Relaxed structures: BaMgO2

In BaMgO2, one O atom in 16 (6-fold site) was replaced by H or S. All runs used one cell of 32 atoms, in which the atoms and the lattice relaxed.

BaMgO2 (P4/nmm), relaxed in vdW-DF2 (VASP):
{"group": "P4/nmm", "origin": 2, "cell": {"a": 4.008, "c": 8.009}, "sites": [["Ba", "2c", 0.25, 0.25, 0.3241], ["Mg", "2c", 0.25, 0.25, 0.9214], ["O", "2a", 0.25, 0.75, 0], ["O", "2c", 0.25, 0.25, 0.6631]]}

BaMgO2 (P4/nmm), relaxed in r2SCAN+D3(BJ) (our DFT code):
{"group": "P4/nmm", "origin": 2, "cell": {"a": 3.92, "c": 7.757}, "sites": [["Ba", "2c", 0.25, 0.25, 0.3224], ["Mg", "2c", 0.25, 0.25, 0.921], ["O", "2a", 0.25, 0.75, 0], ["O", "2c", 0.25, 0.25, 0.6604]]}

BaMgO2 (P4/nmm), relaxed in CAM-B3LYP (our DFT code):
{"group": "P4/nmm", "origin": 2, "cell": {"a": 3.93, "c": 7.833}, "sites": [["Ba", "2c", 0.25, 0.25, 0.3223], ["Mg", "2c", 0.25, 0.25, 0.9213], ["O", "2a", 0.25, 0.75, 0], ["O", "2c", 0.25, 0.25, 0.6629]]}

H substituting for O (6-fold site) in BaMgO2 (P4/nmm), 1 in 16, spin-polarized, relaxed in r2SCAN (our DFT code):
{"group": "I4mm", "cell": {"a": 7.881, "c": 15.635}, "sites": [["Ba", "2a", 0, 0, 0.1567], ["Ba", "2a", 0, 0, 0.6634], ["Ba", "4b", 0, 0.5, 0.1642], ["Ba", "8c", 0.2434, 0.2434, 0.8358], ["H", "2a", 0, 0, 0.3379], ["Mg", "2a", 0, 0, 0.4667], ["Mg", "2a", 0, 0, 0.9607], ["Mg", "4b", 0, 0.5, 0.4604], ["Mg", "8c", 0.2499, 0.2499, 0.5391], ["O", "2a", 0, 0, 0.8313], ["O", "4b", 0, 0.5, 0.3311], ["O", "8c", 0.2484, 0.2484, 0.1691], ["O", "8d", 0, 0.2492, 0.499], ["O", "8d", 0, 0.2493, 0.9999]]}

H substituting for O (6-fold site) in BaMgO2 (P4/nmm), 1 in 16, spin-polarized, relaxed in vdW-DF2 (VASP):
{"group": "I4mm", "cell": {"a": 8.029, "c": 16.063}, "sites": [["Ba", "2a", 0, 0, 0.1575], ["Ba", "2a", 0, 0, 0.6641], ["Ba", "4b", 0, 0.5, 0.1647], ["Ba", "8c", 0.2439, 0.2439, 0.8355], ["H", "2a", 0, 0, 0.3396], ["Mg", "2a", 0, 0, 0.4669], ["Mg", "2a", 0, 0, 0.9608], ["Mg", "4b", 0, 0.5, 0.4604], ["Mg", "8c", 0.2499, 0.2499, 0.539], ["O", "2a", 0, 0, 0.8323], ["O", "4b", 0, 0.5, 0.3321], ["O", "8c", 0.2487, 0.2487, 0.1679], ["O", "8d", 0, 0.2491, 0.4988], ["O", "8d", 0, 0.2494, 0.9999]]}

H substituting for O (6-fold site) in BaMgO2 (P4/nmm), 1 in 16, spin-polarized, relaxed in r2SCAN+D3(BJ) (our DFT code):
{"group": "I4mm", "cell": {"a": 7.85, "c": 15.547}, "sites": [["Ba", "2a", 0, 0, 0.1572], ["Ba", "2a", 0, 0, 0.6636], ["Ba", "4b", 0, 0.5, 0.1639], ["Ba", "8c", 0.2437, 0.2437, 0.836], ["H", "2a", 0, 0, 0.3376], ["Mg", "2a", 0, 0, 0.4665], ["Mg", "2a", 0, 0, 0.9608], ["Mg", "4b", 0, 0.5, 0.4603], ["Mg", "8c", 0.2499, 0.2499, 0.5391], ["O", "2a", 0, 0, 0.8312], ["O", "4b", 0, 0.5, 0.3308], ["O", "8c", 0.2484, 0.2484, 0.1693], ["O", "8d", 0, 0.2492, 0.4989], ["O", "8d", 0, 0.2493, 0]]}

H substituting for O (6-fold site) in BaMgO2 (P4/nmm), 1 in 16, spin-polarized, relaxed in HSE06 (our DFT code):
{"group": "I4mm", "cell": {"a": 7.869, "c": 15.609}, "sites": [["Ba", "2a", 0, 0, 0.1557], ["Ba", "2a", 0, 0, 0.6636], ["Ba", "4b", 0, 0.5, 0.1646], ["Ba", "8c", 0.2432, 0.2432, 0.8353], ["H", "2a", 0, 0, 0.337], ["Mg", "2a", 0, 0, 0.4669], ["Mg", "2a", 0, 0, 0.9602], ["Mg", "4b", 0, 0.5, 0.4602], ["Mg", "8c", 0.2499, 0.2499, 0.5394], ["O", "2a", 0, 0, 0.8306], ["O", "4b", 0, 0.5, 0.3306], ["O", "8c", 0.2479, 0.2479, 0.1697], ["O", "8d", 0, 0.2491, 0.4995], ["O", "8d", 0, 0.2491, 0.9999]]}

S substituting for O (6-fold site) in BaMgO2 (P4/nmm), 1 in 16, relaxed in r2SCAN (our DFT code):
{"group": "I4mm", "cell": {"a": 7.94, "c": 15.957}, "sites": [["Ba", "2a", 0, 0, 0.1438], ["Ba", "2a", 0, 0, 0.6596], ["Ba", "4b", 0, 0.5, 0.1638], ["Ba", "8c", 0.2381, 0.2381, 0.8373], ["Mg", "2a", 0, 0, 0.4727], ["Mg", "2a", 0, 0, 0.9589], ["Mg", "4b", 0, 0.5, 0.4621], ["Mg", "8c", 0.249, 0.249, 0.5396], ["O", "2a", 0, 0, 0.8301], ["O", "4b", 0, 0.5, 0.3337], ["O", "8c", 0.2484, 0.2484, 0.6676], ["O", "8d", 0, 0.2481, 0.9978], ["O", "8d", 0, 0.2512, 0.5061], ["S", "2a", 0, 0, 0.3226]]}

S substituting for O (6-fold site) in BaMgO2 (P4/nmm), 1 in 16, relaxed in PBEsol (our DFT code):
{"group": "I4mm", "cell": {"a": 7.909, "c": 15.809}, "sites": [["Ba", "2a", 0, 0, 0.1437], ["Ba", "2a", 0, 0, 0.6599], ["Ba", "4b", 0, 0.5, 0.1639], ["Ba", "8c", 0.2386, 0.2386, 0.8364], ["Mg", "2a", 0, 0, 0.4726], ["Mg", "2a", 0, 0, 0.9575], ["Mg", "4b", 0, 0.5, 0.4614], ["Mg", "8c", 0.2494, 0.2494, 0.5402], ["O", "2a", 0, 0, 0.8275], ["O", "4b", 0, 0.5, 0.3315], ["O", "8c", 0.249, 0.249, 0.6697], ["O", "8d", 0, 0.2479, 0.9976], ["O", "8d", 0, 0.2516, 0.5069], ["S", "2a", 0, 0, 0.3219]]}

S substituting for O (6-fold site) in BaMgO2 (P4/nmm), 1 in 16, relaxed in vdW-DF2 (VASP):
{"group": "I4mm", "cell": {"a": 8.089, "c": 16.379}, "sites": [["Ba", "2a", 0, 0, 0.1457], ["Ba", "2a", 0, 0, 0.6603], ["Ba", "4b", 0, 0.5, 0.1638], ["Ba", "8c", 0.2385, 0.2385, 0.8362], ["Mg", "2a", 0, 0, 0.4726], ["Mg", "2a", 0, 0, 0.9593], ["Mg", "4b", 0, 0.5, 0.462], ["Mg", "8c", 0.2488, 0.2488, 0.5394], ["O", "2a", 0, 0, 0.8312], ["O", "4b", 0, 0.5, 0.3344], ["O", "8c", 0.2486, 0.2486, 0.6667], ["O", "8d", 0, 0.2482, 0.9979], ["O", "8d", 0, 0.2511, 0.5062], ["S", "2a", 0, 0, 0.3243]]}

S substituting for O (6-fold site) in BaMgO2 (P4/nmm), 1 in 16, relaxed in r2SCAN+D3(BJ) (our DFT code):
{"group": "I4mm", "cell": {"a": 7.91, "c": 15.856}, "sites": [["Ba", "2a", 0, 0, 0.1435], ["Ba", "2a", 0, 0, 0.6598], ["Ba", "4b", 0, 0.5, 0.1638], ["Ba", "8c", 0.2382, 0.2382, 0.8375], ["Mg", "2a", 0, 0, 0.4727], ["Mg", "2a", 0, 0, 0.9586], ["Mg", "4b", 0, 0.5, 0.462], ["Mg", "8c", 0.2491, 0.2491, 0.5396], ["O", "2a", 0, 0, 0.8296], ["O", "4b", 0, 0.5, 0.3333], ["O", "8c", 0.2486, 0.2486, 0.668], ["O", "8d", 0, 0.2481, 0.9977], ["O", "8d", 0, 0.2513, 0.506], ["S", "2a", 0, 0, 0.3224]]}

S substituting for O (6-fold site) in BaMgO2 (P4/nmm), 1 in 16, relaxed in CAM-B3LYP (our DFT code):
{"group": "I4mm", "cell": {"a": 7.93, "c": 16.042}, "sites": [["Ba", "2a", 0, 0, 0.1441], ["Ba", "2a", 0, 0, 0.6591], ["Ba", "4b", 0, 0.5, 0.1632], ["Ba", "8c", 0.2379, 0.2379, 0.8374], ["Mg", "2a", 0, 0, 0.4728], ["Mg", "2a", 0, 0, 0.9594], ["Mg", "4b", 0, 0.5, 0.4622], ["Mg", "8c", 0.2488, 0.2488, 0.5394], ["O", "2a", 0, 0, 0.8314], ["O", "4b", 0, 0.5, 0.3348], ["O", "8c", 0.2482, 0.2482, 0.6665], ["O", "8d", 0, 0.2481, 0.9978], ["O", "8d", 0, 0.251, 0.5061], ["S", "2a", 0, 0, 0.3235]]}

S substituting for O (6-fold site) in BaMgO2 (P4/nmm), 1 in 16, relaxed in HSE06 (our DFT code):
{"group": "I4mm", "cell": {"a": 7.924, "c": 15.95}, "sites": [["Ba", "2a", 0, 0, 0.1438], ["Ba", "2a", 0, 0, 0.6595], ["Ba", "4b", 0, 0.5, 0.1637], ["Ba", "8c", 0.2382, 0.2382, 0.8368], ["Mg", "2a", 0, 0, 0.4727], ["Mg", "2a", 0, 0, 0.9587], ["Mg", "4b", 0, 0.5, 0.4619], ["Mg", "8c", 0.249, 0.249, 0.5398], ["O", "2a", 0, 0, 0.8298], ["O", "4b", 0, 0.5, 0.3334], ["O", "8c", 0.2483, 0.2483, 0.668], ["O", "8d", 0, 0.248, 0.9979], ["O", "8d", 0, 0.2512, 0.5063], ["S", "2a", 0, 0, 0.3225]]}
